Relaxed structures: BaFe2Se3

One point defect at a time was put into BaFe2Se3: Se vacancy (4-fold site); Ba vacancy. The perfect cell has 24 atoms. Its lattice was held, and the atoms relaxed.

BaFe2Se3 (Cmcm), relaxed in LDA (GPAW):
{"group": "Cmcm", "cell": {"a": 8.828, "b": 10.672, "c": 5.261}, "sites": [["Ba", "4c", 0, 0.3224, 0.75], ["Fe", "8e", 0.1441, 0, 0], ["Se", "4c", 0, 0.1228, 0.25], ["Se", "8g", 0.205, 0.3848, 0.25]]}

A neutral Se vacancy (4-fold site) in BaFe2Se3 (Cmcm), 24-atom cell, spin-polarized, relaxed in LDA (GPAW) (doubtful):
{"group": "Imm2", "cell": {"a": 8.828, "b": 10.523, "c": 10.672}, "sites": [["Ba", "2a", 0, 0, 0.6748], ["Ba", "2b", 0, 0.5, 0.675], ["Ba", "4d", 0, 0.2522, 0.3246], ["Fe", "8e", 0.1306, 0.1158, 0.0056], ["Fe", "8e", 0.1455, 0.3739, 0.9981], ["Se", "2b", 0, 0.5, 0.1201], ["Se", "4c", 0.2025, 0, 0.3831], ["Se", "4c", 0.2131, 0.5, 0.373], ["Se", "4d", 0, 0.252, 0.8738], ["Se", "8e", 0.2146, 0.257, 0.6209]]}

A neutral Ba vacancy in BaFe2Se3 (Cmcm), 24-atom cell, relaxed in LDA (GPAW) (doubtful: the result may have an error that comes from the set-up or the analysis):
{"group": "Imm2", "cell": {"a": 8.828, "b": 10.523, "c": 10.672}, "sites": [["Ba", "2b", 0, 0.5, 0.6757], ["Ba", "4d", 0, 0.2477, 0.3282], ["Fe", "8e", 0.1421, 0.3735, 0.9954], ["Fe", "8e", 0.1457, 0.1258, 0.004], ["Se", "2a", 0, 0, 0.1255], ["Se", "2b", 0, 0.5, 0.1193], ["Se", "4c", 0.2014, 0.5, 0.3942], ["Se", "4c", 0.2144, 0, 0.3775], ["Se", "4d", 0, 0.243, 0.8743], ["Se", "8e", 0.2044, 0.2434, 0.614]]}
